Crystal record: Y3LuZn2In2 (I4mm)

Y3LuZn2In2 was built from Y2ZnIn (P4/mmm) by replacing 25% of the Y by Lu in an ordered pattern.

Structure relaxed by r2SCAN in our DFT code. Relaxed separately: the hybrid HSE06 (our DFT code), PBEsol (our DFT code) and the machine-learned potential SevenNet-l3i5.

Computing times, on virtual CPUs of a shared AMD EPYC server
Method | k-points | One run
r2SCAN (our DFT code) | 8×8×8 | 2.1 min on 1 CPU
PBEsol (our DFT code) | 8×8×8 | 64 s on 1 CPU
HSE06 (our DFT code) | 7×7×7 | 76 s on 8 CPUs
SevenNet-l3i5 | n/a | under 1 s on 1 CPU
One run is the wall time to compute the 8-atom cell from scratch, at fixed geometry with those k-points, plus any analysis of its bands, orbitals and charges, which differs between methods.

HSE06 tends to make a metal's bands too wide and its moments too large, so a GGA is often nearer to measurement. The density of states is a broadened average over interpolated bands, and can be 20% or more from the value at the Fermi level itself.

Tetragonal, I4mm (No. 107), with a = 5.113 Å, c = 14.704 Å
Zn 4b (0, 1/2, 0.4969)
Lu 2a (0, 0, 0.8842)
Y 2a (0, 0, 0.3848), 2a (0, 0, 0.6188), 2a (0, 0, 0.1136)
In 4b (0, 1/2, 0.2523)

At 0 K, r2SCAN finds no imaginary vibration at the zone centre.

Property | Method and value
Formation energy (eV/atom) | r2SCAN gives −0.511, HSE06 gives −0.502, PBEsol gives −0.454, SevenNet-l3i5 gives −0.433
Volume per atom (Å³) | r2SCAN gives 24.03, HSE06 gives 24.36, PBEsol gives 23.21, SevenNet-l3i5 gives 24.61
Bulk modulus (GPa) | HSE06 gives 63, PBEsol gives 68, SevenNet-l3i5 gives 60
Density of states within 0.4 eV of E_F (states/eV per atom) | r2SCAN gives 0.57, HSE06 gives 0.49, PBEsol gives 0.66
Shear modulus (GPa) | HSE06 gives 40, PBEsol gives 38, SevenNet-l3i5 gives 16
Debye temperature from elasticity (K) | HSE06 gives 274, PBEsol gives 267, SevenNet-l3i5 gives 176

It has no band gap in r2SCAN. It has none in HSE06 either. Local-orbital rev-vdW-DF2 in the program CP2K has no result, as it failed a test of convergence.